ScAgAsF (I41md)

ScAgAsF was modelled from ScAgAsCl (I41md; itself made from TmAgS2 by substitution) by replacing Cl by F.

How was it computed?
PBE: plane-wave DFT (our DFT code), gave the structure
HSE06: hybrid DFT (VASP), at the PBE geometry
PET-MAD-S 1.6+D3(BJ): machine-learned potential, relaxed for itself

Computing times, on virtual CPUs of a shared Intel Xeon (Granite Rapids) server
Method | k-points | One run
PBE (our DFT code) | 6×6×6 | 78 s on 1 CPU
HSE06 (VASP) | 3×3×3 | not given
PET-MAD-S 1.6+D3(BJ) | n/a | under 1 s on 1 CPU
One run is the wall time to compute the 8-atom cell from scratch, at fixed geometry with those k-points, plus any analysis of its bands, orbitals and charges, which differs between methods.

The cell's proportions changed by 34% as it relaxed. A machine-learned potential finds that this structure, once disturbed, distorts and gains at least 91 meV per atom. The HSE06 k-mesh misses a band edge, which was reached by a step of 0.28 eV along the PBE bands.

Where are the atoms?
data_ScAgAsF
_symmetry_space_group_name_H-M 'I41md'
_symmetry_Int_Tables_number 109
_cell_length_a 4.551
_cell_length_b 4.551
_cell_length_c 16.516
_cell_angle_alpha 90
_cell_angle_beta 90
_cell_angle_gamma 90
loop_
_atom_site_label
_atom_site_fract_x
_atom_site_fract_y
_atom_site_fract_z
F1 0 0 0.311
Sc1 0 0 0.5577
As1 0 0 0.7285
Ag1 0 0 0.9183

What does the calculation predict?
Property | PBE | HSE06 | PET-MAD-S 1.6+D3(BJ)
Band gap (eV) | 1.32 | 2.10 | n/a
Formation energy (eV/atom) | −1.385 | n/a | −1.528
Volume per atom (Å³) | 21.38 | n/a | 20.20
Long-wavelength refractive index | 2.91 | n/a | n/a
Highest TO phonon at Γ (cm⁻¹) | 296 | n/a | 353

In PBE the gap is nearly direct; the conduction edge is mainly Sc d.

What is known of its stability?
At 0 K, PBE finds it unstable, with imaginary vibration at the zone centre (down to 237i cm⁻¹).